Computed properties of CoVSe3 (P21/m)

This crystal was derived from CoVS3 (P21/m) by replacing S by Se.

How was it computed?
VASP relaxed the cell in r2SCAN, with PBE PAW potentials (V_sv, Co, Se), a 500 eV cutoff, Gaussian smearing of 0.1 eV. That geometry also served for LAK (VASP). A copy was also relaxed with PBEsol (VASP) and the machine-learned potential MACE-MPA-0.

Computing times, on virtual CPUs of a shared Intel Xeon server
Method | k-points | One run
r2SCAN (VASP) | 6×10×4 | not given
r2SCAN (GPAW) | 6×10×4 | 6.4 min on 8 CPUs
PBEsol (VASP) | 6×10×4 | not given
LAK (VASP) | 6×10×4 | not given
MACE-MPA-0 | n/a | under 1 s on 1 CPU
PBEsol+DMFT (w2dynamics) | 10×6×4 | not given
One run is the wall time to compute the 10-atom cell from scratch, at fixed geometry with those k-points, plus any analysis of its bands, orbitals and charges, which differs between methods. DMFT's k-points and times are for primitive cells, which can have fewer atoms, and one run covers its bands and all the iterations of its loop.

The properties listed below are for a state with no moment on Co. The density of states is a broadened average over interpolated bands, and can be 20% or more from the value at the Fermi level itself.

Where are the atoms?
Monoclinic, P21/m (No. 11), with a = 6.339 Å, b = 3.455 Å, c = 8.343 Å, β = 106.0°
Se 2e (0.735, 3/4, 0.004), 2e (0.028, 1/4, 0.345), 2e (0.485, 1/4, 0.654)
V 2e (0.121, 3/4, 0.144)
Co 2e (0.733, 1/4, 0.491)

What does the calculation predict?
Property | r2SCAN | PBEsol | MACE-MPA-0 | LAK
Formation energy (eV/atom) | −0.577 | −0.575 | −0.513 | n/a
Volume per atom (Å³) | 17.56 | 16.66 | 18.24 | n/a
Bulk modulus (GPa) | n/a | n/a | 55 | n/a
Density of states within 0.4 eV of E_F (states/eV per atom) | 0.56 | 0.60 | n/a | 0.51

It has no band gap in r2SCAN, and the states at the Fermi level are mainly V d and Co d. The hybrid HSE06 in the program VASP has no result, as it failed a test of convergence. Dynamical mean-field theory (PBEsol+DMFT in w2dynamics; U = 7.3 eV and J = 0.88 eV on Co d; U = 4.9 eV and J = 0.64 eV on V d; a static U of 3 eV on Se p) describes the paramagnet at 600 K. Such results depend on U and J, and some true Mott insulators stay metals. The paramagnet is a Fermi liquid. It has a mass enhancement of 1.6 and unscreened d moments of up to 0.7 μB.

What is known of its stability?
At 0 K, MACE-MPA-0 finds no imaginary vibration in a supercell of 40 atoms.